Relaxed structures: Mg3CdZn2Te6

In Mg3CdZn2Te6, one Te atom in 24 (site 5 of 6) was replaced by S or Sb. All runs used one cell of 48 atoms, in which the atoms and the lattice relaxed.

Mg3CdZn2Te6 (P1), relaxed in HSE06:
48
Lattice="7.7577 2.2489 8.7699 -9.842 6.7462 0.0138 -2.0835 -8.9937 8.7825" pbc="T T T"
Te -1.966 0 1.754
Te -5.734 2.249 3.3
Te -5.734 6.746 3.3
Cd -4.082 0 3.641
Cd -4.082 4.497 3.641
Te 0.43 -2.248 4.678
Te 0.43 2.249 4.678
Mg 2.04 0 5.136
Mg -7.801 2.249 5.15
Te -3.191 -4.497 6.317
Te -3.192 0.001 6.317
Te -3.192 4.498 6.317
Mg -1.605 -2.248 6.602
Mg -1.605 2.249 6.602
Mg -1.605 6.746 6.603
Te -6.651 -2.248 7.729
Te 3.191 0 7.716
Te -6.651 2.249 7.729
Zn -5.182 -4.496 8.092
Zn -5.182 0.001 8.092
Zn 4.659 2.249 8.079
Zn -5.183 4.498 8.093
Te -0.57 -6.745 9.183
Te -0.57 -2.248 9.183
Te -0.571 2.249 9.184
Te -0.571 6.747 9.184
Mg 1.033 -4.496 9.499
Mg -8.809 -2.247 9.512
Mg 1.033 0.001 9.499
Mg 1.032 4.498 9.499
Te -4.05 -4.496 10.537
Te -4.05 0.001 10.537
Te -4.051 4.498 10.538
Zn -2.596 -6.745 10.933
Zn -2.597 -2.248 10.933
Zn -2.597 2.249 10.933
Zn -2.597 6.747 10.933
Te 2.024 -4.497 12.069
Te 2.024 0 12.069
Cd 3.676 -2.248 12.41
Cd -6.166 0.001 12.424
Te -1.653 -2.248 13.461
Te -1.654 2.25 13.461
Mg -0.043 -4.496 13.919
Mg -0.043 0.001 13.919
Te -5.276 0.001 15.1
Mg 6.153 -4.496 15.372
Te 1.107 -4.496 16.499

Mg3CdZn2Te6 (P1), relaxed in PBEsol:
48
Lattice="7.7039 2.227 8.6958 -9.7765 6.6804 0.0161 -2.0713 -8.9052 8.71" pbc="T T T"
Te -1.951 0 1.735
Te -5.675 2.227 3.279
Te -5.675 6.68 3.28
Cd -4.038 0 3.61
Cd -4.039 4.453 3.611
Te 0.415 -2.226 4.614
Te 0.415 2.227 4.615
Mg 2.031 0.001 5.095
Mg -7.745 2.228 5.11
Te -3.195 -4.452 6.271
Te -3.195 0.001 6.272
Te -3.196 4.454 6.272
Mg -1.599 -2.226 6.542
Mg -1.599 2.227 6.542
Mg -1.599 6.681 6.543
Te -6.588 -2.225 7.676
Te 3.188 0.001 7.661
Te -6.589 2.228 7.677
Zn -5.151 -4.452 8.036
Zn -5.151 0.001 8.037
Zn 4.625 2.227 8.021
Zn -5.151 4.454 8.037
Te -0.586 -6.678 9.118
Te -0.586 -2.225 9.119
Te -0.586 2.228 9.119
Te -0.587 6.681 9.12
Mg 1.027 -4.451 9.422
Mg -8.749 -2.224 9.437
Mg 1.027 0.002 9.422
Mg 1.027 4.455 9.423
Te -4.022 -4.452 10.446
Te -4.023 0.001 10.446
Te -4.023 4.454 10.447
Zn -2.595 -6.678 10.834
Zn -2.595 -2.225 10.834
Zn -2.595 2.228 10.835
Zn -2.596 6.681 10.835
Te 2.03 -4.453 11.974
Te 2.03 0.001 11.974
Cd 3.666 -2.226 12.305
Cd -6.11 0.001 12.321
Te -1.657 -2.225 13.325
Te -1.657 2.228 13.326
Mg -0.04 -4.451 13.805
Mg -0.04 0.002 13.806
Te -5.267 0.002 14.983
Mg 6.105 -4.452 15.237
Te 1.116 -4.451 16.372

Mg3CdZn2Te6 (P1), relaxed in r2SCAN:
48
Lattice="7.7438 2.2439 8.7546 -9.8286 6.7312 0.0175 -2.084 -8.9737 8.7709" pbc="T T T"
Te -1.957 0 1.745
Te -5.724 2.244 3.3
Te -5.724 6.731 3.301
Cd -4.066 0 3.634
Cd -4.066 4.487 3.635
Te 0.419 -2.243 4.662
Te 0.419 2.244 4.662
Mg 2.036 0 5.128
Mg -7.793 2.244 5.146
Te -3.2 -4.487 6.316
Te -3.2 0 6.317
Te -3.201 4.488 6.317
Mg -1.611 -2.243 6.593
Mg -1.611 2.244 6.593
Mg -1.611 6.731 6.593
Te -6.638 -2.243 7.726
Te 3.19 0.001 7.709
Te -6.638 2.245 7.726
Zn -5.179 -4.486 8.086
Zn -5.179 0.001 8.087
Zn 4.649 2.244 8.07
Zn -5.179 4.488 8.087
Te -0.578 -6.73 9.174
Te -0.578 -2.243 9.174
Te -0.578 2.244 9.174
Te -0.578 6.732 9.175
Mg 1.029 -4.486 9.488
Mg -8.799 -2.242 9.505
Mg 1.029 0.001 9.488
Mg 1.029 4.488 9.489
Te -4.041 -4.486 10.516
Te -4.041 0.001 10.517
Te -4.041 4.488 10.517
Zn -2.598 -6.73 10.912
Zn -2.598 -2.243 10.913
Zn -2.598 2.244 10.913
Zn -2.598 6.732 10.913
Te 2.021 -4.487 12.054
Te 2.021 0.001 12.055
Cd 3.678 -2.243 12.389
Cd -6.15 0.001 12.406
Te -1.665 -2.243 13.434
Te -1.666 2.245 13.434
Mg -0.048 -4.486 13.9
Mg -0.049 0.001 13.9
Te -5.285 0.001 15.088
Mg 6.133 -4.486 15.347
Te 1.106 -4.486 16.48

S substituting for Te (site 5 of 6) in Mg3CdZn2Te6 (P1), 1 in 24, relaxed in HSE06:
48
Lattice="7.7188 2.2384 8.7288 -9.7908 6.7125 0.0128 -2.0717 -8.9486 8.7393" pbc="T T T"
Te -1.964 0.001 1.742
Te -5.704 2.299 3.281
S -5.699 6.713 3.281
Cd -4.078 0.025 3.614
Cd -4.173 4.641 3.606
Te 0.489 -2.186 4.641
Te 0.484 2.19 4.642
Mg 2.248 0.002 4.918
Mg -7.767 2.244 5.121
Te -3.174 4.506 6.248
Te -3.153 -4.476 6.296
Te -3.181 0.001 6.281
Mg -1.563 -2.219 6.546
Mg -1.586 2.24 6.529
Mg -1.569 6.733 6.605
Te 3.174 -0.003 7.604
Te -6.615 2.24 7.689
Te -6.65 -2.236 7.761
Zn 4.628 2.227 8.036
Zn -5.146 4.485 8.04
Zn -5.152 -4.461 8.058
Zn -5.162 -0.009 8.057
Te -0.57 -2.237 9.136
Te -0.596 2.237 9.129
Te -0.554 -6.761 9.17
Te -0.524 6.766 9.18
Mg 1.012 -4.488 9.442
Mg 1.034 0.006 9.416
Mg 1.011 4.476 9.451
Mg -8.669 -2.227 9.732
Te -4.069 -4.453 10.514
Te -4.077 -0.024 10.51
Te -4.032 4.48 10.485
Zn -2.597 -6.697 10.895
Zn -2.589 -2.235 10.88
Zn -2.614 2.224 10.892
Zn -2.572 6.714 10.887
Te 2.015 -4.531 12.003
Te 2.007 -0.003 12.004
Cd -6.253 -0.161 12.336
Cd 3.65 -2.265 12.36
Te -1.637 -2.236 13.4
Te -1.647 2.236 13.402
Mg -0.044 -4.481 13.85
Mg -0.039 0.001 13.886
Te -5.281 -0.028 14.984
Mg 6.119 -4.512 15.311
Te 1.102 -4.47 16.42

S substituting for Te (site 5 of 6) in Mg3CdZn2Te6 (P1), 1 in 24, relaxed in PBEsol:
48
Lattice="7.6634 2.2167 8.6581 -9.7245 6.6465 0.0164 -2.0604 -8.8598 8.6712" pbc="T T T"
Te -1.948 0.001 1.725
Te -5.646 2.28 3.261
S -5.628 6.646 3.266
Cd -4.038 0.026 3.584
Cd -4.126 4.597 3.578
Te 0.477 -2.158 4.582
Te 0.473 2.162 4.585
Mg 2.249 0.002 4.88
Mg -7.711 2.222 5.085
Te -3.188 0 6.237
Te -3.176 4.463 6.206
Te -3.157 -4.431 6.253
Mg -1.557 -2.196 6.487
Mg -1.582 2.217 6.47
Mg -1.562 6.669 6.552
Te 3.167 -0.003 7.555
Te -6.554 2.22 7.641
Te -6.592 -2.214 7.712
Zn -5.121 -4.417 8.005
Zn -5.133 -0.008 8.003
Zn 4.592 2.206 7.983
Zn -5.113 4.442 7.99
Te -0.57 -6.699 9.108
Te -0.59 -2.213 9.074
Te -0.62 2.214 9.068
Te -0.536 6.706 9.121
Mg 1.024 0.008 9.344
Mg 1.002 -4.443 9.366
Mg 1 4.43 9.378
Mg -8.602 -2.201 9.669
Te -4.04 -4.411 10.427
Te -4.051 -0.023 10.422
Te -4.006 4.439 10.401
Zn -2.593 -6.631 10.804
Zn -2.59 -2.213 10.787
Zn -2.617 2.203 10.801
Zn -2.568 6.649 10.796
Te 2.015 -4.487 11.911
Te 2.008 -0.003 11.914
Cd -6.197 -0.159 12.238
Cd 3.636 -2.243 12.26
Te -1.645 -2.213 13.271
Te -1.654 2.215 13.274
Mg -0.044 -4.435 13.743
Mg -0.039 0.002 13.779
Te -5.277 -0.028 14.872
Mg 6.067 -4.47 15.184
Te 1.107 -4.425 16.302

S substituting for Te (site 5 of 6) in Mg3CdZn2Te6 (P1), 1 in 24, relaxed in r2SCAN:
48
Lattice="7.7065 2.2334 8.7137 -9.7789 6.698 0.0159 -2.072 -8.9292 8.7275" pbc="T T T"
Te -1.955 0 1.732
Te -5.693 2.296 3.28
S -5.695 6.698 3.279
Cd -4.063 0.025 3.608
Cd -4.16 4.636 3.598
Te 0.478 -2.182 4.626
Te 0.474 2.186 4.628
Mg 2.242 0.002 4.912
Mg -7.758 2.239 5.116
Te -3.182 4.496 6.245
Te -3.163 -4.466 6.296
Te -3.191 0.001 6.28
Mg -1.569 -2.215 6.536
Mg -1.592 2.235 6.519
Mg -1.573 6.718 6.595
Te 3.174 -0.003 7.598
Te -6.602 2.236 7.685
Te -6.638 -2.231 7.758
Zn 4.62 2.222 8.026
Zn -5.143 4.475 8.033
Zn -5.15 -4.452 8.054
Zn -5.159 -0.008 8.052
Te -0.577 -2.232 9.126
Te -0.605 2.232 9.12
Te -0.562 -6.745 9.159
Te -0.531 6.751 9.169
Mg 1.009 -4.478 9.431
Mg 1.03 0.006 9.406
Mg 1.008 4.465 9.44
Mg -8.662 -2.221 9.722
Te -4.059 -4.443 10.495
Te -4.067 -0.024 10.49
Te -4.023 4.471 10.464
Zn -2.598 -6.684 10.876
Zn -2.59 -2.231 10.86
Zn -2.615 2.22 10.872
Zn -2.572 6.7 10.867
Te 2.013 -4.523 11.987
Te 2.005 -0.003 11.989
Cd 3.653 -2.261 12.338
Cd -6.24 -0.166 12.317
Te -1.647 -2.231 13.373
Te -1.657 2.232 13.375
Mg -0.046 -4.471 13.83
Mg -0.042 0.002 13.867
Te -5.289 -0.028 14.969
Mg 6.101 -4.502 15.286
Te 1.102 -4.461 16.402

Sb substituting for Te (site 5 of 6) in Mg3CdZn2Te6 (P1), 1 in 24, spin-polarized, relaxed in HSE06:
48
Lattice="7.8098 2.2103 8.7961 -9.9068 6.6854 -0.0016 -2.0905 -8.9229 8.824" pbc="T T T"
Te -2 0.005 1.759
Te -5.734 2.366 3.321
Sb -5.928 6.679 3.273
Cd -4.118 0.059 3.652
Cd -4.018 4.647 3.695
Te 0.384 -2.256 4.708
Te 0.397 2.221 4.694
Mg 2.007 -0.027 5.208
Mg -7.834 2.245 5.15
Te -3.25 -4.478 6.326
Te -3.215 -0.004 6.329
Te -3.203 4.455 6.376
Mg -1.634 -2.257 6.634
Mg -1.604 2.221 6.641
Mg -1.569 6.664 6.631
Te -6.695 -2.237 7.721
Te -6.695 2.212 7.741
Te 3.198 -0.016 7.774
Zn -5.224 -4.467 8.123
Zn -5.21 -0.017 8.096
Zn 4.689 2.206 8.103
Zn -5.223 4.447 8.123
Te -0.624 -6.672 9.181
Te -0.544 -2.252 9.204
Te -0.557 2.234 9.225
Te -0.588 6.679 9.221
Mg 1.058 -4.499 9.535
Mg -8.873 -2.189 9.486
Mg 1.061 4.474 9.547
Mg 1.048 -0.007 9.552
Te -4.027 -0.03 10.53
Te -4.066 -4.457 10.564
Te -4.095 4.428 10.57
Zn -2.563 -2.26 10.949
Zn -2.612 -6.699 10.979
Zn -2.592 2.223 10.963
Zn -2.628 6.669 10.966
Te 2.065 -4.628 12.111
Te 2.058 -0.017 12.112
Cd 3.676 -2.311 12.443
Cd -6.079 -0.181 12.444
Te -1.641 -2.266 13.494
Te -1.648 2.211 13.489
Mg -0.025 -0.027 13.942
Mg -0.02 -4.51 13.962
Te -5.3 -0.053 15.15
Mg 6.192 -4.478 15.389
Te 1.11 -4.489 16.556

Sb substituting for Te (site 5 of 6) in Mg3CdZn2Te6 (P1), 1 in 24, spin-polarized, relaxed in PBEsol (doubtful):
48
Lattice="7.7176 2.205 8.67 -9.8223 6.654 0.031 -2.0978 -8.8751 8.7191" pbc="T T T"
Te -1.964 -0.001 1.736
Te -5.681 2.249 3.298
Sb -5.803 6.643 3.326
Cd -4.05 0.012 3.612
Cd -4.073 4.549 3.574
Te 0.365 -2.247 4.632
Te 0.371 2.231 4.625
Mg 1.977 -0.011 5.113
Mg -7.772 2.228 5.113
Te -3.237 -4.455 6.275
Te -3.224 0 6.277
Te -3.244 4.445 6.267
Mg -1.636 2.232 6.548
Mg -1.619 6.649 6.535
Mg -1.639 -2.235 6.557
Te -6.613 -2.225 7.677
Te 3.173 -0.008 7.675
Te -6.636 2.209 7.688
Zn -5.179 -0.003 8.042
Zn 4.632 2.202 7.991
Zn -5.197 4.433 8.031
Zn -5.183 -4.45 8.051
Te -0.617 -6.669 9.119
Te -0.602 -2.23 9.124
Te -0.606 2.221 9.122
Te -0.616 6.649 9.124
Mg 1.019 -4.453 9.418
Mg -8.774 -2.213 9.437
Mg 1.008 -0.004 9.42
Mg 1.025 4.438 9.417
Te -4.043 -0.003 10.446
Te -4.067 4.422 10.442
Te -4.05 -4.448 10.453
Zn -2.617 -6.665 10.845
Zn -2.619 -2.229 10.83
Zn -2.616 2.214 10.833
Zn -2.632 6.642 10.834
Te 2.035 -4.485 11.968
Te 2.019 -0.012 11.971
Cd 3.663 -2.245 12.276
Cd -6.175 -0.126 12.269
Te -1.691 -2.234 13.328
Te -1.684 2.207 13.323
Mg -0.054 -4.455 13.789
Mg -0.064 -0.017 13.792
Te -5.339 -0.02 14.965
Mg 6.102 -4.459 15.2
Te 1.082 -4.455 16.364

Sb substituting for Te (site 5 of 6) in Mg3CdZn2Te6 (P1), 1 in 24, spin-polarized, relaxed in r2SCAN:
48
Lattice="7.7868 2.1965 8.7725 -9.8872 6.6779 -0.0017 -2.0905 -8.919 8.8188" pbc="T T T"
Te -1.985 0.001 1.745
Te -5.716 2.348 3.323
Sb -5.905 6.664 3.273
Cd -4.094 0.051 3.642
Cd -4.024 4.648 3.703
Te 0.371 -2.265 4.693
Te 0.391 2.207 4.672
Mg -7.82 2.232 5.142
Mg 2.002 -0.043 5.193
Te -3.261 -4.48 6.333
Te -3.219 -0.013 6.325
Te -3.202 4.436 6.378
Mg -1.641 -2.264 6.627
Mg -1.603 2.206 6.627
Mg -1.579 6.652 6.617
Te -6.676 -2.241 7.722
Te -6.678 2.2 7.735
Te 3.195 -0.03 7.762
Zn -5.219 -4.471 8.13
Zn -5.202 -0.025 8.086
Zn 4.672 2.19 8.081
Zn -5.215 4.43 8.111
Te -0.64 -6.665 9.17
Te -0.559 -2.255 9.197
Te -0.562 2.223 9.212
Te -0.588 6.673 9.207
Mg 1.048 -4.495 9.52
Mg -8.854 -2.169 9.486
Mg 1.042 -0.016 9.535
Mg 1.057 4.462 9.53
Te -4.016 -0.036 10.503
Te -4.082 4.413 10.543
Te -4.068 -4.464 10.558
Zn -2.575 -2.27 10.93
Zn -2.592 2.211 10.936
Zn -2.627 6.649 10.933
Zn -2.617 -6.697 10.963
Te 2.055 -4.619 12.091
Te 2.048 -0.03 12.092
Cd 3.675 -2.314 12.418
Cd -6.083 -0.19 12.397
Te -1.659 -2.277 13.466
Te -1.665 2.19 13.455
Mg -0.03 -4.515 13.94
Mg -0.036 -0.043 13.919
Te -5.322 -0.073 15.115
Mg 6.154 -4.495 15.353
Te 1.105 -4.503 16.535
